Relaxed structures: GeSiO4

In GeSiO4, every Ge atom was replaced by Ti, Sn or Hf. Each began in the structure of GeSiO4, and the atoms and the lattice relaxed within its symmetry.

TiSiO4 (F-43m), held on the lattice of GeSiO4, relaxed in PBEsol (VASP):
{"group": "F-43m", "cell": {"a": 7.684}, "sites": [["O", "16e", 0.1189, 0.1189, 0.6189], ["Si", "4b", 0, 0, 0.5], ["Ti", "4d", 0.25, 0.25, 0.75]]}
